Crystal record: Mg2Zr2Mn (I4/mmm)

Mg2Zr2Mn was built from Mg2Zr2Ti (I4/mmm) by replacing Ti by Mn.

How was it computed?
Structure relaxed by PBEsol in the program VASP. Also run on that structure: r2SCAN (VASP). Relaxed separately: the machine-learned potential PET-OMat-S.

Computing times, on virtual CPUs of a shared AMD EPYC server
Method | k-points | One run
PBEsol (VASP) | 12×12×12 | not given
r2SCAN (VASP) | 12×12×12 | not given
PET-OMat-S | n/a | under 1 s on 1 CPU
PBEsol+DMFT (w2dynamics) | 12×12×12 | 8.8 min on 8 CPUs
One run is the wall time to compute the 5-atom cell from scratch, at fixed geometry with those k-points, plus any analysis of its bands, orbitals and charges, which differs between methods. DMFT's k-points and times are for primitive cells, which can have fewer atoms, and one run covers its bands and all the iterations of its loop.

The properties listed below are for a state with no moment on Mn. The formation energy's elemental references include antiferromagnetic fcc Mn. The density of states is a broadened average over interpolated bands, and can be 20% or more from the value at the Fermi level itself.

Where are the atoms?
data_Mg2Zr2Mn
_symmetry_space_group_name_H-M 'I4/mmm'
_symmetry_Int_Tables_number 139
_cell_length_a 3.077
_cell_length_b 3.077
_cell_length_c 21.046
_cell_angle_alpha 90
_cell_angle_beta 90
_cell_angle_gamma 90
loop_
_atom_site_label
_atom_site_fract_x
_atom_site_fract_y
_atom_site_fract_z
Mg1 0 0 0.1935
Mn1 0 0 0
Zr1 0 0 0.4259

What does the calculation predict?
Property | Method and value
Formation energy (eV/atom) | PBEsol gives −0.027, PET-OMat-S gives −0.036
Volume per atom (Å³) | PBEsol gives 19.92, PET-OMat-S gives 20.30
Bulk modulus (GPa) | PET-OMat-S gives 62
Density of states at E_F (states/eV per atom) | PBEsol gives 0.75, r2SCAN gives 0.64

It has no band gap in PBEsol, and the states at the Fermi level are mainly Zr d and Mn d. Dynamical mean-field theory (PBEsol+DMFT in w2dynamics; U = 6 eV and J = 0.76 eV on Mn d) describes the paramagnet at 600 K. Such results depend on U and J. The paramagnet is a Fermi liquid. It has a mass enhancement of 1.1 and no large unscreened d moment.

What is known of its stability?
At 0 K, PET-OMat-S finds no imaginary vibration in a supercell of 80 atoms.